Relaxed structures from a DFT study of As on Sb's site in InSb (F-43m)

They can include metastable forms and reference structures, such as a clean host or a free molecule. Learned potentials proposed many of the starting structures, and made any amorphous part.

A periodic cell (AsIn27Sb26), relaxed in r2SCAN+rVV10:
54
Lattice="9.7811 0 -9.7811 0 9.7811 -9.7811 9.7811 9.7811 0" pbc="T T T"
In 9.858 9.855 -19.487
In 12.966 12.97 -19.487
As 11.407 11.417 -17.931
Sb 14.657 14.657 -17.943
Sb 17.955 17.952 -17.934
In 12.969 9.861 -16.376
In 9.85 12.975 -16.375
In 9.783 6.522 -16.297
In 6.527 9.78 -16.299
In 16.3 13.046 -16.301
In 13.048 16.299 -16.302
Sb 11.417 8.173 -14.693
Sb 8.169 11.42 -14.691
Sb 14.658 11.409 -14.689
Sb 11.406 14.659 -14.69
Sb 17.934 14.672 -14.672
Sb 14.673 17.934 -14.673
In 9.782 3.263 -13.036
In 6.525 6.522 -13.043
In 3.265 9.779 -13.037
In 9.783 9.783 -13.047
In 6.521 13.039 -13.038
In 13.046 13.046 -13.047
Sb 11.42 4.877 -11.396
Sb 8.151 8.157 -11.415
Sb 14.671 8.156 -11.41
Sb 4.867 11.42 -11.391
Sb 11.413 11.415 -11.416
Sb 17.951 11.408 -11.393
Sb 8.154 14.673 -11.411
Sb 14.674 14.674 -11.414
Sb 11.411 17.952 -11.391
In 6.526 3.264 -9.783
In 3.267 6.523 -9.783
In 9.781 6.521 -9.787
In 6.518 9.783 -9.784
In 13.041 9.786 -9.778
In 9.785 13.04 -9.779
Sb 11.413 8.149 -8.152
Sb 8.148 11.414 -8.152
Sb 14.676 11.414 -8.151
Sb 11.414 14.675 -8.152
Sb 8.167 4.88 -8.148
Sb 4.87 8.177 -8.149
In 3.261 3.259 -6.52
In 6.521 6.526 -6.523
In 9.786 9.784 -6.525
Sb 4.892 4.891 -4.893
Sb 8.154 8.155 -4.894
Sb 11.412 11.412 -4.888
In 3.264 6.524 -3.262
In 9.785 6.524 -3.26
In 6.525 9.781 -3.259
In 6.525 6.525 -0.001

A periodic cell (AsIn27Sb26, charge -2), relaxed in r2SCAN+rVV10:
54
Lattice="9.7811 0 -9.7811 0 9.7811 -9.7811 9.7811 9.7811 0" pbc="T T T"
In 9.884 9.83 -19.484
As 11.448 11.398 -17.952
Sb 14.645 14.651 -17.978
Sb 17.96 17.935 -17.945
In 12.94 9.815 -16.431
In 9.855 12.882 -16.429
In 9.794 6.528 -16.287
In 6.55 9.77 -16.291
In 16.285 13.05 -16.318
In 13.045 16.284 -16.319
Sb 11.432 8.186 -14.678
Sb 8.2 11.418 -14.685
Sb 14.645 11.39 -14.721
Sb 11.383 14.641 -14.733
Sb 17.945 14.656 -14.669
Sb 14.677 17.918 -14.679
In 9.764 9.758 -13.051
In 13.038 13.046 -13.085
In 9.798 3.264 -13.009
In 6.53 6.51 -13.04
In 3.285 9.769 -13.021
Sb 11.45 4.882 -11.369
Sb 8.165 8.142 -11.397
Sb 14.663 8.149 -11.434
Sb 4.914 11.418 -11.399
Sb 11.415 11.416 -11.43
Sb 17.965 11.376 -11.39
Sb 14.684 14.645 -11.414
Sb 8.143 14.671 -11.442
Sb 11.414 17.922 -11.404
In 6.566 3.262 -9.773
In 3.292 6.523 -9.781
In 9.78 6.497 -9.791
In 6.515 9.765 -9.796
In 13.052 9.792 -9.789
In 3.188 12.911 -9.757
In 9.785 13.052 -9.799
Sb 11.417 8.158 -8.16
Sb 8.153 11.421 -8.163
Sb 8.215 4.87 -8.119
Sb 4.907 8.169 -8.137
Sb 14.7 11.41 -8.146
Sb 11.425 14.677 -8.148
In 6.51 6.481 -6.554
In 3.272 3.254 -6.516
In 9.786 9.79 -6.527
Sb 4.903 4.898 -4.881
Sb 8.143 8.148 -4.915
Sb 11.425 11.408 -4.872
In 6.516 3.223 -3.303
In 3.227 6.501 -3.29
In 9.784 6.511 -3.293
In 6.516 9.784 -3.277
In 6.522 6.521 -0.017

A periodic cell (AsIn27Sb26, charge -1, atomic moments summing to 0.6 μB), relaxed in r2SCAN+rVV10:
54
Lattice="9.7811 0 -9.7811 0 9.7811 -9.7811 9.7811 9.7811 0" pbc="T T T"
In 9.868 9.862 -19.476
In 12.96 12.949 -19.497
Sb 14.648 14.661 -17.954
As 11.416 11.423 -17.926
Sb 17.956 17.954 -17.936
In 12.952 9.854 -16.394
In 9.841 12.95 -16.384
In 9.787 6.529 -16.292
In 6.536 9.783 -16.29
In 16.29 13.05 -16.308
In 13.044 16.295 -16.302
Sb 11.425 8.182 -14.685
Sb 8.177 11.428 -14.682
Sb 14.653 11.406 -14.696
Sb 11.393 14.659 -14.698
Sb 17.936 14.668 -14.671
Sb 14.672 17.932 -14.673
In 9.771 9.775 -13.054
In 13.041 13.048 -13.056
In 9.79 3.269 -13.023
In 6.525 6.521 -13.04
In 3.273 9.782 -13.026
In 6.512 13.022 -13.049
Sb 11.435 4.885 -11.382
Sb 8.157 8.154 -11.408
Sb 14.668 8.155 -11.415
Sb 4.88 11.428 -11.384
Sb 11.41 11.415 -11.421
Sb 17.954 11.403 -11.39
Sb 8.146 14.674 -11.42
Sb 14.674 14.669 -11.41
Sb 11.408 17.953 -11.389
In 6.539 3.27 -9.775
In 3.272 6.53 -9.777
In 9.777 6.512 -9.79
In 6.512 9.777 -9.793
In 13.041 9.789 -9.782
In 9.781 13.043 -9.786
Sb 11.412 8.153 -8.154
Sb 8.146 11.416 -8.155
Sb 8.182 4.886 -8.133
Sb 4.879 8.184 -8.141
Sb 14.682 11.413 -8.148
Sb 11.415 14.676 -8.149
In 3.266 3.26 -6.515
In 6.508 6.518 -6.537
In 9.784 9.787 -6.524
Sb 4.899 4.898 -4.885
Sb 8.149 8.153 -4.898
Sb 11.415 11.413 -4.88
In 3.248 6.518 -3.273
In 9.786 6.526 -3.26
In 6.523 9.786 -3.263
In 6.526 6.526 0

A periodic cell (AsIn64Sb63), relaxed in r2SCAN+rVV10:
128
Lattice="-13.0415 0 13.0415 0 13.0415 13.0415 -13.0415 13.0415 0" pbc="T T T"
In -6.519 6.519 0.002
In -6.518 3.258 3.259
In -9.782 6.521 3.26
In -13.043 9.781 3.265
In -16.297 13.038 3.263
Sb -4.888 4.891 4.889
Sb -8.153 8.155 4.888
Sb -11.412 11.442 4.861
Sb -14.643 14.673 4.861
In -6.52 0.001 6.522
In -9.783 3.257 6.525
In -13.039 6.518 6.523
In -6.522 6.522 6.52
In -16.302 9.78 6.521
In -9.786 9.799 6.504
In -3.26 9.783 6.52
In -13.043 13.041 6.517
In -16.287 16.297 6.505
Sb -11.403 8.152 8.149
Sb -14.672 11.413 8.15
Sb -8.153 11.414 8.149
Sb -11.41 14.674 8.145
Sb -14.671 17.931 8.148
Sb -8.152 4.89 8.153
Sb -4.89 8.152 8.151
Sb -17.934 14.681 8.153
In -13.043 3.261 9.788
In -16.301 6.52 9.781
In -9.785 6.506 9.796
In -3.26 6.521 9.782
In -19.562 9.78 9.781
In -13.039 9.782 9.779
In -6.521 9.783 9.781
In -22.821 13.037 9.787
In -16.303 13.043 9.78
In -9.783 13.044 9.779
In -19.581 16.297 9.799
In -13.04 16.3 9.778
In -6.521 16.3 9.781
In -9.783 19.562 9.781
Sb -11.411 4.864 11.44
Sb -14.672 8.154 11.409
Sb -8.152 8.151 11.413
Sb -17.933 11.413 11.411
Sb -11.41 11.412 11.412
Sb -4.887 11.413 11.415
Sb -21.224 14.672 11.443
Sb -14.671 14.673 11.412
Sb -8.151 14.671 11.412
Sb -17.935 17.93 11.412
Sb -11.412 17.932 11.412
Sb -14.669 21.195 11.415
In -16.298 3.262 13.04
In -13.045 6.518 13.037
In -22.819 9.782 13.04
In -16.303 9.782 13.043
In -9.784 9.779 13.044
In -19.567 13.04 13.039
In -13.042 13.041 13.041
In -6.519 13.043 13.044
In -16.304 16.3 13.043
In -9.781 16.302 13.041
In -19.578 19.546 13.045
In -13.039 19.563 13.044
In -16.284 22.839 13.048
In -26.002 13.121 13.124
In -22.906 16.223 13.123
Sb -14.645 4.865 14.671
Sb -11.411 8.144 14.671
Sb -17.934 8.155 14.679
Sb -21.223 11.443 14.671
Sb -14.671 11.412 14.673
Sb -8.151 11.412 14.671
As -24.455 14.674 14.673
Sb -17.938 14.672 14.672
Sb -11.411 14.672 14.672
Sb -4.884 14.671 14.673
Sb -21.221 17.903 14.671
Sb -14.671 17.932 14.671
Sb -8.15 17.931 14.673
Sb -17.931 21.193 14.664
Sb -11.41 21.197 14.673
Sb -14.64 24.481 14.674
In -22.903 13.124 16.222
In -26.006 16.225 16.221
In -16.288 6.508 16.297
In -19.581 9.8 16.296
In -13.039 9.779 16.299
In -6.52 9.78 16.3
In -16.304 13.044 16.299
In -9.781 13.041 16.302
In -19.566 16.305 16.304
In -13.041 16.302 16.303
In -22.82 19.557 16.303
In -16.302 19.562 16.3
Sb -14.67 8.152 17.93
Sb -17.935 11.414 17.929
Sb -11.412 11.411 17.932
Sb -21.221 14.673 17.904
Sb -14.671 14.671 17.932
Sb -8.151 14.672 17.932
Sb -24.454 17.905 17.903
Sb -17.932 17.932 17.932
Sb -11.409 17.931 17.934
Sb -21.192 21.192 17.932
Sb -14.671 21.191 17.934
Sb -17.931 24.453 17.933
In -13.038 6.506 19.546
In -19.578 13.046 19.546
In -9.783 9.78 19.563
In -13.039 13.043 19.564
In -22.821 16.306 19.557
In -16.302 16.3 19.563
In -19.562 19.562 19.562
Sb -14.669 11.413 21.196
Sb -17.931 14.664 21.194
Sb -11.411 14.671 21.2
Sb -21.192 17.933 21.192
Sb -14.67 17.93 21.195
Sb -24.461 21.194 21.194
Sb -17.931 21.192 21.193
Sb -21.192 24.453 21.194
In -16.285 13.045 22.84
In -26.078 22.839 22.84
Sb -14.642 14.671 24.484
Sb -17.931 17.932 24.453
Sb -21.191 21.191 24.454
Sb -24.452 24.481 24.485

A periodic cell (AsIn27Sb26), relaxed in HSE06:
54
Lattice="9.7811 0 -9.7811 0 9.7811 -9.7811 9.7811 9.7811 0" pbc="T T T"
In 9.858 9.855 -19.487
In 12.966 12.97 -19.487
As 11.407 11.417 -17.931
Sb 14.657 14.657 -17.943
Sb 17.955 17.952 -17.934
In 12.969 9.861 -16.376
In 9.85 12.975 -16.375
In 9.783 6.522 -16.297
In 6.527 9.78 -16.299
In 16.3 13.046 -16.301
In 13.048 16.299 -16.302
Sb 11.417 8.173 -14.693
Sb 8.169 11.42 -14.691
Sb 14.658 11.409 -14.689
Sb 11.406 14.659 -14.69
Sb 17.934 14.672 -14.672
Sb 14.673 17.934 -14.673
In 9.782 3.263 -13.036
In 6.525 6.522 -13.043
In 3.265 9.779 -13.037
In 9.783 9.783 -13.047
In 6.521 13.039 -13.038
In 13.046 13.046 -13.047
Sb 11.42 4.877 -11.396
Sb 8.151 8.157 -11.415
Sb 14.671 8.156 -11.41
Sb 4.867 11.42 -11.391
Sb 11.413 11.415 -11.416
Sb 17.951 11.408 -11.393
Sb 8.154 14.673 -11.411
Sb 14.674 14.674 -11.414
Sb 11.411 17.952 -11.391
In 6.526 3.264 -9.783
In 3.267 6.523 -9.783
In 9.781 6.521 -9.787
In 6.518 9.783 -9.784
In 13.041 9.786 -9.778
In 9.785 13.04 -9.779
Sb 11.413 8.149 -8.152
Sb 8.148 11.414 -8.152
Sb 14.676 11.414 -8.151
Sb 11.414 14.675 -8.152
Sb 8.167 4.88 -8.148
Sb 4.87 8.177 -8.149
In 3.261 3.259 -6.52
In 6.521 6.526 -6.523
In 9.786 9.784 -6.525
Sb 4.892 4.891 -4.893
Sb 8.154 8.155 -4.894
Sb 11.412 11.412 -4.888
In 3.264 6.524 -3.262
In 9.785 6.524 -3.26
In 6.525 9.781 -3.259
In 6.525 6.525 -0.001

A periodic cell (AsIn27Sb26, charge -2), relaxed in HSE06:
54
Lattice="9.7811 0 -9.7811 0 9.7811 -9.7811 9.7811 9.7811 0" pbc="T T T"
In 9.884 9.83 -19.484
As 11.448 11.398 -17.952
Sb 14.645 14.651 -17.978
Sb 17.96 17.935 -17.945
In 12.94 9.815 -16.431
In 9.855 12.882 -16.429
In 9.794 6.528 -16.287
In 6.55 9.77 -16.291
In 16.285 13.05 -16.318
In 13.045 16.284 -16.319
Sb 11.432 8.186 -14.678
Sb 8.2 11.418 -14.685
Sb 14.645 11.39 -14.721
Sb 11.383 14.641 -14.733
Sb 17.945 14.656 -14.669
Sb 14.677 17.918 -14.679
In 9.764 9.758 -13.051
In 13.038 13.046 -13.085
In 9.798 3.264 -13.009
In 6.53 6.51 -13.04
In 3.285 9.769 -13.021
Sb 11.45 4.882 -11.369
Sb 8.165 8.142 -11.397
Sb 14.663 8.149 -11.434
Sb 4.914 11.418 -11.399
Sb 11.415 11.416 -11.43
Sb 17.965 11.376 -11.39
Sb 14.684 14.645 -11.414
Sb 8.143 14.671 -11.442
Sb 11.414 17.922 -11.404
In 6.566 3.262 -9.773
In 3.292 6.523 -9.781
In 9.78 6.497 -9.791
In 6.515 9.765 -9.796
In 13.052 9.792 -9.789
In 3.188 12.911 -9.757
In 9.785 13.052 -9.799
Sb 11.417 8.158 -8.16
Sb 8.153 11.421 -8.163
Sb 8.215 4.87 -8.119
Sb 4.907 8.169 -8.137
Sb 14.7 11.41 -8.146
Sb 11.425 14.677 -8.148
In 6.51 6.481 -6.554
In 3.272 3.254 -6.516
In 9.786 9.79 -6.527
Sb 4.903 4.898 -4.881
Sb 8.143 8.148 -4.915
Sb 11.425 11.408 -4.872
In 6.516 3.223 -3.303
In 3.227 6.501 -3.29
In 9.784 6.511 -3.293
In 6.516 9.784 -3.277
In 6.522 6.521 -0.017

A periodic cell (AsIn27Sb26, charge -1, net moment 1 μB), relaxed in HSE06:
54
Lattice="9.7811 0 -9.7811 0 9.7811 -9.7811 9.7811 9.7811 0" pbc="T T T"
In 9.868 9.862 -19.476
In 12.96 12.949 -19.497
Sb 14.648 14.661 -17.954
As 11.416 11.423 -17.926
Sb 17.956 17.954 -17.936
In 12.952 9.854 -16.394
In 9.841 12.95 -16.384
In 9.787 6.529 -16.292
In 6.536 9.783 -16.29
In 16.29 13.05 -16.308
In 13.044 16.295 -16.302
Sb 11.425 8.182 -14.685
Sb 8.177 11.428 -14.682
Sb 14.653 11.406 -14.696
Sb 11.393 14.659 -14.698
Sb 17.936 14.668 -14.671
Sb 14.672 17.932 -14.673
In 9.771 9.775 -13.054
In 13.041 13.048 -13.056
In 9.79 3.269 -13.023
In 6.525 6.521 -13.04
In 3.273 9.782 -13.026
In 6.512 13.022 -13.049
Sb 11.435 4.885 -11.382
Sb 8.157 8.154 -11.408
Sb 14.668 8.155 -11.415
Sb 4.88 11.428 -11.384
Sb 11.41 11.415 -11.421
Sb 17.954 11.403 -11.39
Sb 8.146 14.674 -11.42
Sb 14.674 14.669 -11.41
Sb 11.408 17.953 -11.389
In 6.539 3.27 -9.775
In 3.272 6.53 -9.777
In 9.777 6.512 -9.79
In 6.512 9.777 -9.793
In 13.041 9.789 -9.782
In 9.781 13.043 -9.786
Sb 11.412 8.153 -8.154
Sb 8.146 11.416 -8.155
Sb 8.182 4.886 -8.133
Sb 4.879 8.184 -8.141
Sb 14.682 11.413 -8.148
Sb 11.415 14.676 -8.149
In 3.266 3.26 -6.515
In 6.508 6.518 -6.537
In 9.784 9.787 -6.524
Sb 4.899 4.898 -4.885
Sb 8.149 8.153 -4.898
Sb 11.415 11.413 -4.88
In 3.248 6.518 -3.273
In 9.786 6.526 -3.26
In 6.523 9.786 -3.263
In 6.526 6.526 0

A periodic cell (AsIn27Sb26), relaxed in DD-RSH-CAM:
54
Lattice="9.7811 0 -9.7811 0 9.7811 -9.7811 9.7811 9.7811 0" pbc="T T T"
In 9.858 9.855 -19.487
In 12.966 12.97 -19.487
As 11.407 11.417 -17.931
Sb 14.657 14.657 -17.943
Sb 17.955 17.952 -17.934
In 12.969 9.861 -16.376
In 9.85 12.975 -16.375
In 9.783 6.522 -16.297
In 6.527 9.78 -16.299
In 16.3 13.046 -16.301
In 13.048 16.299 -16.302
Sb 11.417 8.173 -14.693
Sb 8.169 11.42 -14.691
Sb 14.658 11.409 -14.689
Sb 11.406 14.659 -14.69
Sb 17.934 14.672 -14.672
Sb 14.673 17.934 -14.673
In 9.782 3.263 -13.036
In 6.525 6.522 -13.043
In 3.265 9.779 -13.037
In 9.783 9.783 -13.047
In 6.521 13.039 -13.038
In 13.046 13.046 -13.047
Sb 11.42 4.877 -11.396
Sb 8.151 8.157 -11.415
Sb 14.671 8.156 -11.41
Sb 4.867 11.42 -11.391
Sb 11.413 11.415 -11.416
Sb 17.951 11.408 -11.393
Sb 8.154 14.673 -11.411
Sb 14.674 14.674 -11.414
Sb 11.411 17.952 -11.391
In 6.526 3.264 -9.783
In 3.267 6.523 -9.783
In 9.781 6.521 -9.787
In 6.518 9.783 -9.784
In 13.041 9.786 -9.778
In 9.785 13.04 -9.779
Sb 11.413 8.149 -8.152
Sb 8.148 11.414 -8.152
Sb 14.676 11.414 -8.151
Sb 11.414 14.675 -8.152
Sb 8.167 4.88 -8.148
Sb 4.87 8.177 -8.149
In 3.261 3.259 -6.52
In 6.521 6.526 -6.523
In 9.786 9.784 -6.525
Sb 4.892 4.891 -4.893
Sb 8.154 8.155 -4.894
Sb 11.412 11.412 -4.888
In 3.264 6.524 -3.262
In 9.785 6.524 -3.26
In 6.525 9.781 -3.259
In 6.525 6.525 -0.001

A periodic cell (AsIn27Sb26, charge -2), relaxed in DD-RSH-CAM:
54
Lattice="9.7811 0 -9.7811 0 9.7811 -9.7811 9.7811 9.7811 0" pbc="T T T"
In 9.884 9.83 -19.484
As 11.448 11.398 -17.952
Sb 14.645 14.651 -17.978
Sb 17.96 17.935 -17.945
In 12.94 9.815 -16.431
In 9.855 12.882 -16.429
In 9.794 6.528 -16.287
In 6.55 9.77 -16.291
In 16.285 13.05 -16.318
In 13.045 16.284 -16.319
Sb 11.432 8.186 -14.678
Sb 8.2 11.418 -14.685
Sb 14.645 11.39 -14.721
Sb 11.383 14.641 -14.733
Sb 17.945 14.656 -14.669
Sb 14.677 17.918 -14.679
In 9.764 9.758 -13.051
In 13.038 13.046 -13.085
In 9.798 3.264 -13.009
In 6.53 6.51 -13.04
In 3.285 9.769 -13.021
Sb 11.45 4.882 -11.369
Sb 8.165 8.142 -11.397
Sb 14.663 8.149 -11.434
Sb 4.914 11.418 -11.399
Sb 11.415 11.416 -11.43
Sb 17.965 11.376 -11.39
Sb 14.684 14.645 -11.414
Sb 8.143 14.671 -11.442
Sb 11.414 17.922 -11.404
In 6.566 3.262 -9.773
In 3.292 6.523 -9.781
In 9.78 6.497 -9.791
In 6.515 9.765 -9.796
In 13.052 9.792 -9.789
In 3.188 12.911 -9.757
In 9.785 13.052 -9.799
Sb 11.417 8.158 -8.16
Sb 8.153 11.421 -8.163
Sb 8.215 4.87 -8.119
Sb 4.907 8.169 -8.137
Sb 14.7 11.41 -8.146
Sb 11.425 14.677 -8.148
In 6.51 6.481 -6.554
In 3.272 3.254 -6.516
In 9.786 9.79 -6.527
Sb 4.903 4.898 -4.881
Sb 8.143 8.148 -4.915
Sb 11.425 11.408 -4.872
In 6.516 3.223 -3.303
In 3.227 6.501 -3.29
In 9.784 6.511 -3.293
In 6.516 9.784 -3.277
In 6.522 6.521 -0.017

A periodic cell (AsIn27Sb26, charge -1, net moment 1 μB), relaxed in DD-RSH-CAM:
54
Lattice="9.7811 0 -9.7811 0 9.7811 -9.7811 9.7811 9.7811 0" pbc="T T T"
In 9.868 9.862 -19.476
In 12.96 12.949 -19.497
Sb 14.648 14.661 -17.954
As 11.416 11.423 -17.926
Sb 17.956 17.954 -17.936
In 12.952 9.854 -16.394
In 9.841 12.95 -16.384
In 9.787 6.529 -16.292
In 6.536 9.783 -16.29
In 16.29 13.05 -16.308
In 13.044 16.295 -16.302
Sb 11.425 8.182 -14.685
Sb 8.177 11.428 -14.682
Sb 14.653 11.406 -14.696
Sb 11.393 14.659 -14.698
Sb 17.936 14.668 -14.671
Sb 14.672 17.932 -14.673
In 9.771 9.775 -13.054
In 13.041 13.048 -13.056
In 9.79 3.269 -13.023
In 6.525 6.521 -13.04
In 3.273 9.782 -13.026
In 6.512 13.022 -13.049
Sb 11.435 4.885 -11.382
Sb 8.157 8.154 -11.408
Sb 14.668 8.155 -11.415
Sb 4.88 11.428 -11.384
Sb 11.41 11.415 -11.421
Sb 17.954 11.403 -11.39
Sb 8.146 14.674 -11.42
Sb 14.674 14.669 -11.41
Sb 11.408 17.953 -11.389
In 6.539 3.27 -9.775
In 3.272 6.53 -9.777
In 9.777 6.512 -9.79
In 6.512 9.777 -9.793
In 13.041 9.789 -9.782
In 9.781 13.043 -9.786
Sb 11.412 8.153 -8.154
Sb 8.146 11.416 -8.155
Sb 8.182 4.886 -8.133
Sb 4.879 8.184 -8.141
Sb 14.682 11.413 -8.148
Sb 11.415 14.676 -8.149
In 3.266 3.26 -6.515
In 6.508 6.518 -6.537
In 9.784 9.787 -6.524
Sb 4.899 4.898 -4.885
Sb 8.149 8.153 -4.898
Sb 11.415 11.413 -4.88
In 3.248 6.518 -3.273
In 9.786 6.526 -3.26
In 6.523 9.786 -3.263
In 6.526 6.526 0
